Relaxed structures from a DFT study of As on Hf's site in HfO2 (P21/c)

They can include metastable forms and reference structures, such as a clean host or a free molecule. Learned potentials proposed many of the starting structures, and made any amorphous part.

A periodic cell (AsHf23O48, charge +1), relaxed in r2SCAN:
72
Lattice="5.9776 -5.1817 -5.2301 5.9776 5.1817 -5.2301 3.3847 0 10.4407" pbc="T T T"
O 8.527 0.895 -7.058
Hf 10.174 -0.286 -6.729
Hf 7.355 2.355 -6.348
O 8.969 -1.757 -5.954
O 10.845 1.264 -5.432
O 11.285 -1.293 -5.096
O 6.2 -1.179 -5.124
O 6.24 4.294 -4.894
O 7.847 -3.666 -4.377
O 8.056 1.713 -4.438
Hf 9.758 2.796 -4.165
Hf 9.731 -2.418 -4.111
Hf 6.868 0.23 -3.704
Hf 11.983 0.204 -3.737
O 8.547 -0.928 -3.408
O 5.477 -3.992 -2.92
O 10.393 1.312 -2.79
O 5.315 1.354 -2.725
O 5.765 -1.381 -2.507
O 10.894 -1.359 -2.517
O 5.883 3.881 -2.459
O 7.609 -4.378 -1.861
O 12.685 0.886 -1.869
O 2.509 0.887 -1.819
O 7.62 0.855 -1.813
Hf 4.21 -0.217 -1.537
Hf 9.343 -0.221 -1.545
Hf 14.437 -0.12 -1.538
Hf 6.45 -2.793 -1.115
Hf 6.469 2.352 -1.062
O 3.035 -1.696 -0.775
O 8.168 -1.746 -0.83
O 8.165 3.464 -0.781
O 4.861 1.242 -0.106
O 9.985 1.256 -0.141
O 5.369 -1.28 0.109
O 10.479 -1.255 0.1
O 7.2 -3.499 0.739
O 7.192 1.704 0.801
O 12.312 1.689 0.769
Hf 8.902 -2.376 1.064
Hf 8.896 2.817 1.114
Hf 6.005 0.212 1.512
Hf 11.123 0.207 1.497
As 1.012 0.141 1.738
O 2.522 -0.868 1.848
O 7.706 -0.897 1.811
O 7.71 4.309 1.812
O 12.816 -0.928 1.873
O 9.584 -3.866 2.401
O 4.419 1.305 2.49
O 9.585 1.316 2.47
O 4.857 -1.342 2.716
O 10.02 -1.341 2.714
O 10.017 3.849 2.795
O 6.767 0.916 3.375
Hf 8.461 -0.195 3.687
Hf 3.409 -0.231 3.752
Hf 5.568 -2.811 4.135
Hf 10.628 -2.838 4.09
Hf 5.622 2.396 4.137
O 7.204 -1.619 4.434
O 7.367 3.509 4.457
O 8.927 -3.672 4.833
O 4.05 1.265 5.071
O 9.144 1.366 5.082
O 4.485 -1.261 5.372
O 6.366 1.73 6.009
Hf 8.06 -2.391 6.236
Hf 8.068 2.857 6.321
Hf 5.192 0.225 6.735
O 6.859 -0.896 7.044

A periodic cell (AsHf23O48, charge -1), relaxed in r2SCAN:
72
Lattice="5.9776 -5.1817 -5.2301 5.9776 5.1817 -5.2301 3.3847 0 10.4407" pbc="T T T"
O 8.413 0.822 -7.014
Hf 10.183 -0.223 -6.78
Hf 7.264 -2.823 -6.332
Hf 7.26 2.388 -6.322
O 8.989 -1.731 -5.997
O 10.818 1.241 -5.289
O 6.126 3.799 -5.268
O 6.221 -1.277 -5.107
O 11.334 -1.261 -5.088
O 8.064 -3.486 -4.413
O 8.012 1.761 -4.396
Hf 9.758 2.77 -4.166
Hf 9.786 -2.344 -4.147
Hf 6.848 0.202 -3.719
Hf 11.979 0.21 -3.692
O 8.589 -0.867 -3.426
O 5.292 1.281 -2.756
O 10.396 1.335 -2.727
O 5.143 -3.748 -2.584
O 5.823 -1.315 -2.503
O 10.884 -1.324 -2.492
O 5.652 3.73 -2.428
O 7.665 -4.266 -1.894
O 2.497 0.858 -1.811
O 7.609 0.874 -1.82
O 12.725 0.89 -1.848
Hf 4.211 -0.232 -1.549
Hf 9.305 -0.221 -1.529
Hf 14.467 -0.22 -1.53
Hf 6.374 -2.804 -1.1
Hf 6.413 2.357 -1.108
O 3.034 -1.738 -0.804
O 8.131 -1.728 -0.824
O 8.145 3.488 -0.839
O 4.863 1.244 -0.129
O 9.965 1.256 -0.129
O 5.351 -1.277 0.103
O 10.429 -1.262 0.119
O 7.19 -3.515 0.739
O 7.178 1.712 0.791
O 12.274 1.704 0.792
Hf 8.877 -2.387 1.061
Hf 8.888 2.81 1.066
Hf 6.003 0.22 1.512
Hf 11.095 0.214 1.533
As 1.244 0.296 1.636
O 7.691 -0.901 1.798
O 12.787 -0.883 1.802
O 2.713 -0.77 1.789
O 7.709 4.286 1.809
O 9.575 -3.868 2.424
O 4.448 1.343 2.482
O 9.508 1.338 2.476
O 9.992 -1.353 2.722
O 4.923 -1.344 2.725
O 10.055 3.842 2.661
O 6.747 0.884 3.391
Hf 3.427 -0.228 3.731
Hf 8.445 -0.236 3.704
Hf 5.579 -2.827 4.139
Hf 5.583 2.386 4.141
O 7.237 -1.68 4.432
O 7.2 3.536 4.432
O 9.013 -3.809 4.942
O 9.104 1.207 5.095
O 4.009 1.254 5.085
O 4.489 -1.258 5.321
O 6.33 1.711 6.007
Hf 8.063 -2.443 6.307
Hf 8.056 2.846 6.3
Hf 5.174 0.208 6.733
O 6.869 -0.903 7.03

A periodic cell (AsHf23O48, atomic moments summing to 0.9 μB), relaxed in r2SCAN:
72
Lattice="5.9776 -5.1817 -5.2301 5.9776 5.1817 -5.2301 3.3847 0 10.4407" pbc="T T T"
O 8.451 0.858 -7.025
Hf 10.179 -0.239 -6.769
Hf 7.281 2.393 -6.319
O 8.984 -1.754 -5.992
O 10.816 1.255 -5.34
O 6.204 3.938 -5.151
O 11.309 -1.267 -5.099
O 6.211 -1.246 -5.118
O 7.973 -3.537 -4.393
O 8.021 1.746 -4.404
Hf 9.756 2.767 -4.171
Hf 9.763 -2.374 -4.136
Hf 6.849 0.213 -3.711
Hf 11.98 0.204 -3.708
O 8.571 -0.887 -3.426
O 5.279 -3.835 -2.692
O 5.292 1.316 -2.74
O 10.396 1.321 -2.746
O 5.793 -1.332 -2.508
O 10.889 -1.344 -2.508
O 5.748 3.794 -2.457
O 7.628 -4.323 -1.878
O 2.487 0.862 -1.807
O 7.605 0.859 -1.812
O 12.711 0.877 -1.847
Hf 4.201 -0.218 -1.546
Hf 9.317 -0.224 -1.537
Hf 14.458 -0.19 -1.532
Hf 6.389 -2.79 -1.102
Hf 6.429 2.359 -1.095
O 3.043 -1.733 -0.805
O 8.144 -1.747 -0.836
O 8.152 3.471 -0.824
O 4.854 1.245 -0.118
O 9.967 1.253 -0.13
O 5.355 -1.273 0.102
O 10.446 -1.261 0.107
O 7.186 -3.505 0.74
O 7.172 1.718 0.8
O 12.281 1.705 0.786
Hf 8.882 -2.382 1.059
Hf 8.888 2.809 1.082
Hf 5.999 0.219 1.51
Hf 11.102 0.214 1.522
As 1.157 0.248 1.68
O 7.695 -0.893 1.793
O 12.801 -0.89 1.818
O 2.626 -0.81 1.8
O 7.712 4.3 1.8
O 9.563 -3.859 2.428
O 4.424 1.325 2.489
O 9.53 1.333 2.481
O 4.883 -1.348 2.713
O 10.003 -1.343 2.716
O 10.036 3.845 2.701
O 6.737 0.877 3.394
Hf 3.419 -0.233 3.74
Hf 8.447 -0.219 3.696
Hf 5.573 -2.828 4.136
Hf 10.629 -2.826 4.099
Hf 5.592 2.387 4.139
O 7.238 -1.681 4.417
O 7.279 3.494 4.423
O 9.002 -3.801 4.948
O 4.013 1.251 5.085
O 9.11 1.262 5.092
O 4.49 -1.26 5.334
O 6.331 1.725 6.013
Hf 8.053 -2.42 6.281
Hf 8.061 2.85 6.309
Hf 5.171 0.215 6.736
O 6.864 -0.89 7.023

A periodic cell (AsHf47O96, charge +1), relaxed in r2SCAN:
144
Lattice="-4.249 10.3634 -5.2171 -4.249 -10.3634 -5.2171 -6.8419 0 10.4537" pbc="T T T"
As -7.476 0.138 -8.692
O -8.98 1.194 -8.13
O -8.576 -1.29 -7.669
O -6.863 0.804 -7.059
O -6.839 -4.273 -7.032
Hf -10.256 -0.244 -6.72
Hf -8.003 -2.811 -6.26
Hf -8.015 2.391 -6.306
O -6.299 -1.708 -5.976
O -6.307 3.449 -6.018
O -4.683 -8.859 -5.589
O -9.582 1.271 -5.398
O -4.488 -3.907 -5.322
O -4.494 1.265 -5.326
O -4.46 6.53 -5.33
O -9.122 -1.257 -5.076
O -3.977 9.482 -4.876
O -7.274 -3.467 -4.386
O -7.274 1.704 -4.433
O -7.258 6.925 -4.384
Hf -5.552 -7.573 -4.187
Hf -10.681 -2.388 -4.106
Hf -5.559 -2.381 -4.099
Hf -5.575 2.821 -4.112
Hf -5.543 8.045 -4.097
Hf -8.45 -4.979 -3.673
Hf -3.358 -4.967 -3.68
Hf -8.45 0.212 -3.684
Hf -3.353 0.228 -3.679
Hf -8.465 5.416 -3.675
Hf -3.354 5.421 -3.675
O -6.749 -6.064 -3.389
O -11.866 -0.9 -3.378
O -6.741 -0.875 -3.387
O -6.756 4.316 -3.401
O -10.031 -3.857 -2.698
O -4.901 -3.858 -2.7
O -10.025 1.325 -2.736
O -4.94 1.347 -2.719
O -4.917 6.559 -2.699
O -4.464 -6.572 -2.484
O -9.544 -1.34 -2.47
O -4.424 -1.335 -2.466
O -9.56 3.845 -2.463
O -4.446 3.872 -2.482
O -7.717 -4.31 -1.781
O -2.593 -4.306 -1.782
O -12.831 0.878 -1.802
O -7.722 0.871 -1.794
O -2.647 0.889 -1.818
O -7.723 6.06 -1.789
Hf -6.006 -5.403 -1.515
Hf -11.119 -0.214 -1.51
Hf -6.002 -0.216 -1.503
Hf -6.011 4.974 -1.501
Hf -8.888 -2.807 -1.062
Hf -8.902 2.366 -1.07
Hf -3.803 2.396 -1.071
Hf -8.913 7.542 -1.061
Hf -3.745 -2.792 -1.048
O -7.189 -6.882 -0.767
O -12.29 -1.706 -0.762
O -7.175 -1.719 -0.775
O -1.981 -1.696 -0.76
O -7.198 3.469 -0.787
O -2.144 3.556 -0.774
O -7.187 8.647 -0.775
O -10.48 -3.916 -0.088
O -5.322 -3.917 -0.099
O -10.487 1.25 -0.094
O -5.359 1.26 -0.103
O -10.471 6.413 -0.096
O -5.34 6.437 -0.094
O -9.981 -6.434 0.13
O -4.853 -6.44 0.129
O -9.983 -1.261 0.146
O -4.853 -1.254 0.143
O -4.89 3.924 0.137
O -10.026 3.886 0.16
O -8.133 -8.672 0.798
O -8.148 -3.478 0.83
O -13.262 -3.448 0.819
O -8.161 1.71 0.818
O -3.035 1.708 0.798
O -8.154 6.885 0.82
O -13.463 1.5 0.877
Hf -6.434 -7.554 1.094
Hf -11.55 -2.389 1.097
Hf -6.432 -2.381 1.109
Hf -11.587 2.77 1.135
Hf -6.443 2.804 1.1
Hf -9.328 -4.974 1.55
Hf -9.327 0.213 1.536
Hf -4.212 0.224 1.539
Hf -9.339 5.379 1.526
O -7.623 -0.884 1.833
O -7.621 4.301 1.827
O -7.636 -6.097 1.862
O -12.812 -0.866 1.874
O -2.499 -0.892 1.863
O -12.763 4.255 1.869
O -10.888 -3.852 2.512
O -5.8 -3.859 2.518
O -10.921 1.309 2.517
O -5.773 1.325 2.502
O -10.893 6.496 2.507
O -10.439 -6.531 2.741
O -10.467 -1.345 2.743
O -10.432 3.828 2.742
O -5.302 3.841 2.742
O -5.306 -1.336 2.758
O -10.434 9.024 2.823
O -8.603 0.864 3.432
O -3.423 0.905 3.402
O -8.579 6.055 3.419
O -8.599 -4.341 3.453
Hf -11.988 -5.389 3.721
Hf -6.897 -5.441 3.741
Hf -6.877 -0.223 3.717
Hf -11.973 4.981 3.726
Hf -6.852 4.959 3.706
Hf -11.925 -0.237 3.775
Hf -9.824 -8.026 4.121
Hf -4.64 2.369 4.142
Hf -9.709 7.532 4.127
Hf -9.756 -2.827 4.164
Hf -9.758 2.378 4.154
O -8.052 -1.729 4.445
O -8.05 3.468 4.425
O -8.104 -6.948 4.522
O -6.206 1.254 5.09
O -10.851 -6.393 5.355
O -10.824 -1.257 5.373
O -5.748 -1.274 5.379
O -10.862 3.964 5.358
O -9.027 1.733 6.038
O -9.013 -3.481 6.055
Hf -7.305 2.814 6.31
Hf -7.315 -2.367 6.353
Hf -5.065 0.209 6.748
O -8.488 4.318 7.043
O -8.478 -0.856 7.053
O -6.623 1.313 7.651
Hf -7.744 -0.124 8.946

A periodic cell (AsHf47O96, charge -1), relaxed in r2SCAN:
144
Lattice="-4.249 10.3634 -5.2171 -4.249 -10.3634 -5.2171 -6.8419 0 10.4537" pbc="T T T"
As -7.248 0.297 -8.796
O -8.806 -1.452 -7.64
O -6.802 0.915 -7.08
O -6.851 -4.305 -7.031
Hf -10.233 -0.208 -6.764
Hf -8.047 -2.82 -6.307
Hf -8.09 2.388 -6.298
O -6.314 -1.698 -6.039
O -6.327 3.459 -6.022
O -4.586 -8.982 -5.476
O -4.491 -3.92 -5.338
O -9.614 1.243 -5.271
O -4.475 1.246 -5.325
O -4.485 6.39 -5.333
O -9.114 -1.259 -5.072
O -7.286 -3.463 -4.402
O -7.276 1.684 -4.445
O -7.289 6.898 -4.409
Hf -5.542 -7.61 -4.125
Hf -10.684 -2.365 -4.131
Hf -5.578 -2.374 -4.13
Hf -5.583 2.801 -4.138
Hf -5.549 8.027 -4.132
Hf -8.45 -4.976 -3.691
Hf -3.353 -4.964 -3.691
Hf -8.476 0.214 -3.684
Hf -3.339 0.216 -3.669
Hf -8.46 5.408 -3.69
Hf -3.361 5.393 -3.7
O -6.738 -6.062 -3.408
O -11.852 -0.866 -3.396
O -6.756 -0.877 -3.408
O -6.766 4.286 -3.407
O -10.027 -3.848 -2.721
O -4.925 -3.839 -2.728
O -10.041 1.334 -2.693
O -4.934 1.329 -2.729
O -4.926 6.463 -2.74
O -5.061 -8.909 -2.575
O -4.4 -6.471 -2.487
O -9.555 -1.334 -2.47
O -4.448 -1.335 -2.494
O -9.555 3.842 -2.48
O -4.438 3.833 -2.497
O -7.723 -4.317 -1.797
O -2.601 -4.3 -1.806
O -12.843 0.866 -1.786
O -7.721 0.871 -1.798
O -2.622 0.871 -1.808
O -7.721 6.048 -1.799
Hf -6.005 -5.405 -1.532
Hf -11.129 -0.215 -1.502
Hf -6.002 -0.219 -1.522
Hf -5.998 4.963 -1.531
Hf -8.896 -2.81 -1.081
Hf -3.783 -2.804 -1.075
Hf -8.896 2.37 -1.075
Hf -3.778 2.373 -1.082
Hf -8.887 7.559 -1.078
O -7.18 -6.902 -0.791
O -12.292 -1.73 -0.788
O -7.188 -1.725 -0.802
O -2.149 -1.669 -0.792
O -7.182 3.457 -0.801
O -2.102 3.499 -0.798
O -7.193 8.651 -0.784
O -10.474 -3.92 -0.103
O -5.363 -3.935 -0.11
O -10.462 1.256 -0.093
O -5.361 1.258 -0.119
O -10.462 6.435 -0.104
O -5.353 6.436 -0.116
O -9.982 -6.431 0.127
O -4.87 -6.448 0.121
O -9.979 -1.262 0.136
O -4.892 -1.257 0.121
O -9.969 3.928 0.134
O -4.875 3.929 0.116
O -8.159 -8.636 0.817
O -8.161 -3.468 0.814
O -13.279 -3.433 0.842
O -13.235 1.705 0.835
O -8.155 1.72 0.818
O -3.056 1.729 0.811
O -8.153 6.905 0.817
Hf -6.442 -7.566 1.101
Hf -11.542 -2.4 1.082
Hf -6.438 -2.381 1.091
Hf -11.516 2.831 1.109
Hf -6.433 2.808 1.087
Hf -9.327 -4.974 1.539
Hf -9.328 0.216 1.537
Hf -4.218 0.216 1.524
Hf -9.321 5.412 1.546
O -7.616 -6.059 1.825
O -7.616 -0.874 1.809
O -2.52 -0.858 1.8
O -12.601 -0.771 1.81
O -12.716 4.312 1.819
O -7.608 4.311 1.808
O -10.889 -3.853 2.502
O -5.787 -3.854 2.5
O -10.877 1.348 2.522
O -5.801 1.334 2.49
O -10.899 6.522 2.507
O -10.418 -6.525 2.741
O -5.31 -1.346 2.725
O -5.297 3.843 2.729
O -10.405 3.855 2.744
O -10.39 9.032 2.693
O -10.397 -1.346 2.759
O -8.584 -4.321 3.429
O -3.513 0.847 3.428
O -8.585 0.86 3.432
O -8.584 6.038 3.432
Hf -11.995 -5.407 3.719
Hf -6.87 -5.41 3.713
Hf -6.861 -0.22 3.698
Hf -11.993 4.956 3.719
Hf -6.869 4.967 3.692
Hf -11.907 -0.231 3.76
Hf -9.798 -8.003 4.139
Hf -4.642 2.367 4.133
Hf -9.793 7.575 4.147
Hf -9.751 -2.825 4.156
Hf -9.751 2.377 4.153
O -8.046 -6.907 4.449
O -8.04 -1.724 4.424
O -8.034 3.453 4.416
O -6.212 1.258 5.096
O -10.93 8.982 5.201
O -5.732 -1.256 5.327
O -10.838 -6.425 5.355
O -10.832 -1.263 5.363
O -10.842 3.897 5.352
O -9.012 -3.462 6.037
O -9.01 1.718 6.038
Hf -7.296 -2.367 6.317
Hf -7.295 2.806 6.313
Hf -5.077 0.21 6.742
O -8.474 -0.876 7.047
O -8.472 4.313 7.03
O -6.628 1.327 7.681
Hf -7.714 -0.218 8.957

A periodic cell (AsHf47O96, atomic moments summing to 0.9 μB), relaxed in r2SCAN:
144
Lattice="-4.249 10.3634 -5.2171 -4.249 -10.3634 -5.2171 -6.8419 0 10.4537" pbc="T T T"
As -7.31 0.254 -8.744
O -8.708 -1.385 -7.669
O -6.832 0.861 -7.079
O -6.851 -4.298 -7.03
Hf -10.234 -0.218 -6.754
Hf -8.034 -2.813 -6.296
Hf -8.075 2.402 -6.297
O -6.306 -1.703 -6.021
O -6.318 3.444 -6.031
O -4.597 -8.976 -5.479
O -4.491 -3.919 -5.335
O -4.484 1.249 -5.326
O -9.608 1.258 -5.32
O -4.48 6.439 -5.333
O -9.114 -1.253 -5.082
O -7.284 -3.46 -4.4
O -7.275 1.688 -4.449
O -7.279 6.909 -4.402
Hf -5.547 -7.592 -4.147
Hf -10.683 -2.37 -4.127
Hf -5.574 -2.377 -4.119
Hf -5.58 2.807 -4.131
Hf -5.54 8.034 -4.121
Hf -8.453 -4.973 -3.689
Hf -3.358 -4.966 -3.69
Hf -8.467 0.214 -3.687
Hf -3.339 0.22 -3.668
Hf -8.461 5.414 -3.685
Hf -3.36 5.401 -3.694
O -6.742 -6.058 -3.408
O -11.858 -0.871 -3.398
O -6.749 -0.873 -3.403
O -6.762 4.297 -3.409
O -4.917 -8.997 -2.684
O -10.031 -3.848 -2.715
O -4.917 -3.843 -2.72
O -10.036 1.332 -2.711
O -4.931 1.338 -2.724
O -4.924 6.502 -2.727
O -4.429 -6.497 -2.486
O -9.551 -1.333 -2.476
O -4.436 -1.333 -2.484
O -9.559 3.843 -2.474
O -4.44 3.849 -2.494
O -7.724 -4.311 -1.795
O -2.604 -4.31 -1.799
O -12.845 0.868 -1.79
O -7.721 0.874 -1.8
O -2.625 0.872 -1.804
O -7.723 6.051 -1.797
Hf -6.01 -5.396 -1.528
Hf -11.127 -0.213 -1.511
Hf -6.001 -0.217 -1.516
Hf -6.003 4.967 -1.523
Hf -8.893 -2.805 -1.079
Hf -3.769 -2.802 -1.067
Hf -8.898 2.37 -1.075
Hf -3.785 2.381 -1.079
Hf -8.895 7.555 -1.075
O -7.182 -6.894 -0.787
O -12.29 -1.723 -0.784
O -7.183 -1.721 -0.794
O -2.071 -1.7 -0.794
O -7.188 3.463 -0.796
O -2.103 3.502 -0.799
O -7.182 8.647 -0.794
O -10.478 -3.915 -0.1
O -5.35 -3.927 -0.107
O -10.474 1.255 -0.095
O -5.359 1.26 -0.112
O -10.465 6.428 -0.103
O -5.349 6.438 -0.111
O -9.984 -6.429 0.124
O -4.865 -6.444 0.123
O -9.981 -1.259 0.135
O -4.873 -1.255 0.126
O -9.994 3.915 0.145
O -4.879 3.928 0.121
O -8.155 -8.643 0.81
O -8.156 -3.469 0.817
O -13.274 -3.438 0.836
O -8.158 1.719 0.817
O -3.047 1.726 0.808
O -8.154 6.905 0.816
O -13.322 1.636 0.859
Hf -6.442 -7.561 1.097
Hf -11.541 -2.407 1.076
Hf -6.435 -2.379 1.095
Hf -11.537 2.811 1.118
Hf -6.436 2.81 1.091
Hf -9.326 -4.974 1.539
Hf -9.327 0.217 1.532
Hf -4.214 0.221 1.528
Hf -9.329 5.409 1.542
O -7.624 -6.072 1.837
O -7.62 -0.877 1.815
O -2.503 -0.864 1.813
O -12.699 -0.81 1.827
O -12.736 4.289 1.832
O -7.616 4.313 1.814
O -10.888 -3.854 2.503
O -5.793 -3.854 2.506
O -10.9 1.33 2.518
O -5.789 1.332 2.494
O -10.904 6.515 2.509
O -10.426 -6.527 2.736
O -10.438 -1.346 2.744
O -5.306 -1.339 2.733
O -10.417 3.844 2.74
O -5.302 3.845 2.73
O -10.408 9.03 2.725
O -8.591 -4.332 3.437
O -8.597 0.86 3.43
O -3.472 0.874 3.415
O -8.591 6.054 3.432
Hf -11.994 -5.401 3.716
Hf -6.881 -5.423 3.723
Hf -6.867 -0.22 3.702
Hf -11.988 4.965 3.719
Hf -6.87 4.97 3.694
Hf -11.902 -0.238 3.772
Hf -9.815 -8.01 4.126
Hf -4.642 2.371 4.133
Hf -9.776 7.577 4.149
Hf -9.752 -2.829 4.157
Hf -9.755 2.378 4.152
O -8.047 -1.727 4.425
O -8.042 3.459 4.416
O -8.069 -6.932 4.475
O -6.214 1.258 5.094
O -5.737 -1.26 5.339
O -10.857 9.115 5.31
O -10.841 -6.423 5.353
O -10.826 -1.262 5.366
O -10.854 3.92 5.35
O -9.014 -3.47 6.04
O -9.02 1.726 6.038
Hf -7.302 -2.369 6.323
Hf -7.302 2.811 6.308
Hf -5.077 0.212 6.742
O -8.474 -0.869 7.043
O -8.477 4.319 7.029
O -6.635 1.327 7.677
Hf -7.719 -0.19 8.95

A periodic cell (AsHf23O48, charge +1), relaxed in HSE06:
72
Lattice="5.9776 -5.1817 -5.2301 5.9776 5.1817 -5.2301 3.3847 0 10.4407" pbc="T T T"
O 8.536 0.901 -7.066
Hf 10.179 -0.287 -6.728
Hf 7.36 2.352 -6.352
O 8.966 -1.757 -5.947
O 10.846 1.266 -5.431
O 11.281 -1.295 -5.097
O 6.2 -1.178 -5.125
O 6.244 4.321 -4.87
O 7.835 -3.689 -4.37
O 8.059 1.71 -4.442
Hf 9.755 2.801 -4.161
Hf 9.725 -2.424 -4.109
Hf 6.868 0.229 -3.704
Hf 11.981 0.202 -3.736
O 8.543 -0.935 -3.402
O 5.495 -4.01 -2.938
O 10.394 1.313 -2.788
O 5.319 1.356 -2.721
O 5.761 -1.385 -2.511
O 10.89 -1.36 -2.519
O 5.89 3.893 -2.46
O 7.598 -4.387 -1.881
O 12.687 0.891 -1.875
O 2.515 0.893 -1.823
O 7.621 0.857 -1.816
Hf 4.212 -0.215 -1.536
Hf 9.344 -0.22 -1.544
Hf 14.44 -0.115 -1.537
Hf 6.452 -2.798 -1.119
Hf 6.468 2.357 -1.063
O 3.034 -1.691 -0.769
O 8.168 -1.747 -0.828
O 8.164 3.468 -0.776
O 4.861 1.242 -0.102
O 9.988 1.256 -0.138
O 5.368 -1.281 0.106
O 10.476 -1.257 0.097
O 7.204 -3.509 0.73
O 7.195 1.7 0.796
O 12.313 1.685 0.765
Hf 8.902 -2.38 1.063
Hf 8.896 2.816 1.115
Hf 6.006 0.211 1.511
Hf 11.123 0.205 1.498
As 1.01 0.142 1.736
O 2.492 -0.868 1.849
O 7.703 -0.904 1.817
O 7.708 4.304 1.819
O 12.812 -0.937 1.882
O 9.588 -3.868 2.4
O 4.42 1.301 2.493
O 9.588 1.315 2.474
O 4.848 -1.34 2.711
O 10.018 -1.34 2.713
O 10.017 3.851 2.798
O 6.77 0.921 3.369
Hf 3.403 -0.228 3.749
Hf 8.461 -0.195 3.689
Hf 5.567 -2.809 4.134
Hf 10.627 -2.838 4.088
Hf 5.626 2.398 4.139
O 7.198 -1.61 4.443
O 7.372 3.516 4.464
O 8.923 -3.662 4.825
O 4.054 1.266 5.072
O 9.148 1.37 5.084
O 4.482 -1.26 5.371
O 6.373 1.729 6.006
Hf 8.061 -2.395 6.235
Hf 8.077 2.862 6.324
Hf 5.196 0.226 6.732
O 6.859 -0.901 7.052

A periodic cell (AsHf23O48, charge -1), relaxed in HSE06:
72
Lattice="5.9776 -5.1817 -5.2301 5.9776 5.1817 -5.2301 3.3847 0 10.4407" pbc="T T T"
O 8.412 0.82 -7.017
Hf 10.186 -0.22 -6.783
Hf 7.264 -2.825 -6.33
Hf 7.263 2.392 -6.322
O 8.989 -1.73 -5.996
O 10.818 1.242 -5.285
O 6.133 3.805 -5.268
O 6.22 -1.278 -5.107
O 11.33 -1.262 -5.092
O 8.057 -3.498 -4.414
O 8.011 1.761 -4.397
Hf 9.755 2.77 -4.164
Hf 9.78 -2.352 -4.146
Hf 6.849 0.205 -3.719
Hf 11.977 0.208 -3.693
O 8.586 -0.871 -3.424
O 5.293 1.286 -2.754
O 10.397 1.334 -2.722
O 5.146 -3.745 -2.582
O 5.823 -1.315 -2.506
O 10.88 -1.327 -2.498
O 5.654 3.735 -2.434
O 7.659 -4.267 -1.899
O 12.728 0.89 -1.85
O 2.499 0.86 -1.813
O 7.609 0.875 -1.821
Hf 4.212 -0.229 -1.55
Hf 9.304 -0.222 -1.529
Hf 14.471 -0.22 -1.526
Hf 6.373 -2.807 -1.099
Hf 6.414 2.361 -1.111
O 3.04 -1.739 -0.806
O 8.128 -1.728 -0.82
O 8.145 3.489 -0.836
O 4.867 1.245 -0.128
O 9.966 1.256 -0.126
O 5.35 -1.276 0.101
O 10.426 -1.263 0.116
O 7.192 -3.518 0.738
O 7.178 1.712 0.791
O 12.275 1.702 0.789
Hf 8.879 -2.389 1.062
Hf 8.889 2.81 1.068
Hf 6.002 0.22 1.513
Hf 11.098 0.211 1.53
As 1.24 0.294 1.639
O 7.691 -0.903 1.801
O 12.789 -0.882 1.801
O 2.71 -0.766 1.785
O 7.708 4.285 1.814
O 9.576 -3.867 2.428
O 4.449 1.341 2.486
O 9.511 1.337 2.478
O 9.994 -1.354 2.72
O 4.921 -1.345 2.725
O 10.054 3.844 2.659
O 6.747 0.885 3.391
Hf 3.419 -0.225 3.727
Hf 8.447 -0.235 3.705
Hf 5.581 -2.828 4.14
Hf 5.582 2.389 4.138
O 7.238 -1.678 4.435
O 7.195 3.54 4.435
O 9.015 -3.811 4.949
O 9.107 1.208 5.096
O 4.011 1.251 5.087
O 4.487 -1.256 5.318
O 6.334 1.712 6.003
Hf 8.061 -2.446 6.309
Hf 8.061 2.85 6.296
Hf 5.174 0.207 6.734
O 6.87 -0.903 7.03

A periodic cell (AsHf23O48, net moment 1 μB), relaxed in HSE06:
72
Lattice="5.9776 -5.1817 -5.2301 5.9776 5.1817 -5.2301 3.3847 0 10.4407" pbc="T T T"
O 8.449 0.862 -7.028
Hf 10.18 -0.237 -6.772
Hf 7.279 2.399 -6.315
O 8.98 -1.75 -5.98
O 10.815 1.259 -5.331
O 11.308 -1.266 -5.095
O 6.209 -1.249 -5.117
O 6.208 3.942 -5.149
O 7.972 -3.562 -4.391
O 8.021 1.745 -4.402
Hf 9.755 2.761 -4.172
Hf 9.772 -2.368 -4.134
Hf 6.849 0.21 -3.713
Hf 11.985 0.203 -3.707
O 8.568 -0.898 -3.419
O 5.282 -3.835 -2.686
O 5.296 1.308 -2.741
O 10.401 1.319 -2.743
O 5.793 -1.328 -2.509
O 10.887 -1.342 -2.507
O 5.726 3.786 -2.449
O 7.627 -4.321 -1.909
O 12.722 0.887 -1.855
O 2.49 0.871 -1.811
O 7.608 0.866 -1.817
Hf 4.202 -0.217 -1.547
Hf 9.313 -0.224 -1.536
Hf 14.466 -0.193 -1.525
Hf 6.379 -2.79 -1.105
Hf 6.426 2.363 -1.1
O 3.043 -1.73 -0.798
O 8.138 -1.747 -0.834
O 8.148 3.484 -0.823
O 4.857 1.247 -0.119
O 9.97 1.254 -0.129
O 5.354 -1.276 0.1
O 10.438 -1.26 0.107
O 7.192 -3.52 0.723
O 7.174 1.714 0.794
O 12.286 1.696 0.779
Hf 8.878 -2.384 1.057
Hf 8.888 2.809 1.081
Hf 5.998 0.22 1.509
Hf 11.099 0.217 1.526
As 1.2 0.269 1.681
O 7.687 -0.903 1.801
O 12.791 -0.894 1.824
O 2.609 -0.8 1.794
O 7.71 4.291 1.814
O 9.568 -3.857 2.428
O 4.423 1.323 2.488
O 9.526 1.335 2.482
O 4.874 -1.349 2.71
O 9.996 -1.344 2.715
O 10.037 3.847 2.698
O 6.738 0.883 3.388
Hf 3.426 -0.233 3.745
Hf 8.446 -0.217 3.699
Hf 5.577 -2.828 4.137
Hf 10.627 -2.82 4.094
Hf 5.595 2.39 4.143
O 7.233 -1.672 4.428
O 7.27 3.509 4.436
O 9.009 -3.796 4.947
O 4.017 1.251 5.086
O 9.112 1.262 5.094
O 4.488 -1.259 5.331
O 6.338 1.722 6.01
Hf 8.057 -2.428 6.288
Hf 8.07 2.858 6.313
Hf 5.176 0.215 6.736
O 6.861 -0.899 7.033
